Relaxed structures: B2Ga2Al3As7

In B2Ga2Al3As7, every As atom was replaced by P or Sb. Each began in the structure of B2Ga2Al3As7, and the atoms and the lattice relaxed within its symmetry.

B2Ga2Al3P7 (R3m), relaxed in PBEsol:
{"group": "R3m", "cell": {"a": 3.668, "c": 64.123}, "sites": [["Al", "3a", 0, 0, 0.0027], ["Al", "3a", 0, 0, 0.1439], ["Al", "3a", 0, 0, 0.5685], ["B", "3a", 0, 0, 0.7143], ["B", "3a", 0, 0, 0.8555], ["Ga", "3a", 0, 0, 0.2856], ["Ga", "3a", 0, 0, 0.4268], ["P", "3a", 0, 0, 0.1073], ["P", "3a", 0, 0, 0.2492], ["P", "3a", 0, 0, 0.3902], ["P", "3a", 0, 0, 0.5315], ["P", "3a", 0, 0, 0.6836], ["P", "3a", 0, 0, 0.8248], ["P", "3a", 0, 0, 0.9661]]}

B2Ga2Al3Sb7 (R3m), relaxed in PBEsol:
{"group": "R3m", "cell": {"a": 4.152, "c": 72.335}, "sites": [["Al", "3a", 0, 0, 0.4313], ["Al", "3a", 0, 0, 0.8563], ["Al", "3a", 0, 0, 0.9976], ["B", "3a", 0, 0, 0.144], ["B", "3a", 0, 0, 0.2853], ["Ga", "3a", 0, 0, 0.5732], ["Ga", "3a", 0, 0, 0.7144], ["Sb", "3a", 0, 0, 0.0342], ["Sb", "3a", 0, 0, 0.1756], ["Sb", "3a", 0, 0, 0.3169], ["Sb", "3a", 0, 0, 0.4682], ["Sb", "3a", 0, 0, 0.6096], ["Sb", "3a", 0, 0, 0.7507], ["Sb", "3a", 0, 0, 0.8929]]}

B2Ga2Al3P7 (R3m), held on the lattice of B2Ga2Al3As7, relaxed in r2SCAN:
{"group": "R3m", "cell": {"a": 3.842, "c": 66.643}, "sites": [["Al", "3a", 0, 0, 0.003], ["Al", "3a", 0, 0, 0.1443], ["Al", "3a", 0, 0, 0.569], ["B", "3a", 0, 0, 0.7135], ["B", "3a", 0, 0, 0.8549], ["Ga", "3a", 0, 0, 0.2859], ["Ga", "3a", 0, 0, 0.4273], ["P", "3a", 0, 0, 0.1074], ["P", "3a", 0, 0, 0.249], ["P", "3a", 0, 0, 0.3904], ["P", "3a", 0, 0, 0.5318], ["P", "3a", 0, 0, 0.6832], ["P", "3a", 0, 0, 0.8245], ["P", "3a", 0, 0, 0.966]]}

B2Ga2Al3P7 (R3m), held on the lattice of B2Ga2Al3As7, relaxed in PBEsol:
{"group": "R3m", "cell": {"a": 3.827, "c": 66.659}, "sites": [["Al", "3a", 0, 0, 0.003], ["Al", "3a", 0, 0, 0.1443], ["Al", "3a", 0, 0, 0.5688], ["B", "3a", 0, 0, 0.7137], ["B", "3a", 0, 0, 0.8549], ["Ga", "3a", 0, 0, 0.2858], ["Ga", "3a", 0, 0, 0.4271], ["P", "3a", 0, 0, 0.1073], ["P", "3a", 0, 0, 0.2491], ["P", "3a", 0, 0, 0.3902], ["P", "3a", 0, 0, 0.5316], ["P", "3a", 0, 0, 0.6834], ["P", "3a", 0, 0, 0.8247], ["P", "3a", 0, 0, 0.966]]}
